Relaxed structures: Pb3CdSe4

In Pb3CdSe4, one Pb atom in 12 (site 1 of 2) was replaced by Al, In or Bi. All runs used one cell of 32 atoms, in which the atoms and the lattice relaxed.

Al substituting for Pb (site 1 of 2) in Pb3CdSe4 (R-3m), 1 in 12, relaxed in PBEsol (VASP):
{"group": "R3m", "cell": {"a": 8.445, "c": 40.869}, "sites": [["Al", "3a", 0, 0, 0.7466], ["Cd", "3a", 0, 0, 0.9991], ["Cd", "9b", 0.1683, 0.3365, 0.3345], ["Pb", "3a", 0, 0, 0.2534], ["Pb", "3a", 0, 0, 0.4997], ["Pb", "9b", 0.0012, 0.5006, 0.7462], ["Pb", "9b", 0.004, 0.502, 0.4987], ["Pb", "9b", 0.1669, 0.3338, 0.5868], ["Se", "3a", 0, 0, 0.1236], ["Se", "3a", 0, 0, 0.3698], ["Se", "3a", 0, 0, 0.6305], ["Se", "3a", 0, 0, 0.8769], ["Se", "9b", 0.0418, 0.5209, 0.3749], ["Se", "9b", 0.1683, 0.3366, 0.9657], ["Se", "9b", 0.1703, 0.3405, 0.2088], ["Se", "9b", 0.1852, 0.3705, 0.4512]]}

In substituting for Pb (site 1 of 2) in Pb3CdSe4 (R-3m), 1 in 12, relaxed in PBEsol (VASP):
{"group": "R3m", "cell": {"a": 8.451, "c": 41.204}, "sites": [["Cd", "3a", 0, 0, 0.501], ["Cd", "9b", 0.1669, 0.3339, 0.8336], ["In", "3a", 0, 0, 0.2457], ["Pb", "3a", 0, 0, 0.7534], ["Pb", "3a", 0, 0, 0.9992], ["Pb", "9b", 0.0008, 0.5004, 0.9997], ["Pb", "9b", 0.1667, 0.3334, 0.0867], ["Pb", "9b", 0.167, 0.3341, 0.5801], ["Se", "3a", 0, 0, 0.1308], ["Se", "3a", 0, 0, 0.3769], ["Se", "3a", 0, 0, 0.6235], ["Se", "3a", 0, 0, 0.8694], ["Se", "9b", 0.0095, 0.5047, 0.8706], ["Se", "9b", 0.167, 0.334, 0.4647], ["Se", "9b", 0.1676, 0.3353, 0.7096], ["Se", "9b", 0.172, 0.3439, 0.955]]}

Bi substituting for Pb (site 1 of 2) in Pb3CdSe4 (R-3m), 1 in 12, relaxed in PBEsol (VASP):
{"group": "R3m", "cell": {"a": 8.477, "c": 41.294}, "sites": [["Bi", "3a", 0, 0, 0.7466], ["Cd", "3a", 0, 0, 0.9995], ["Cd", "9b", 0.001, 0.5005, 0.9997], ["Pb", "3a", 0, 0, 0.2536], ["Pb", "3a", 0, 0, 0.5005], ["Pb", "9b", 0.1668, 0.3335, 0.5866], ["Pb", "9b", 0.1668, 0.3337, 0.08], ["Pb", "9b", 0.1671, 0.3341, 0.8335], ["Se", "3a", 0, 0, 0.1233], ["Se", "3a", 0, 0, 0.3692], ["Se", "3a", 0, 0, 0.6307], ["Se", "3a", 0, 0, 0.8767], ["Se", "9b", 0.0004, 0.5002, 0.6312], ["Se", "9b", 0.0098, 0.5049, 0.3703], ["Se", "9b", 0.1672, 0.3344, 0.2097], ["Se", "9b", 0.1692, 0.3383, 0.4556]]}
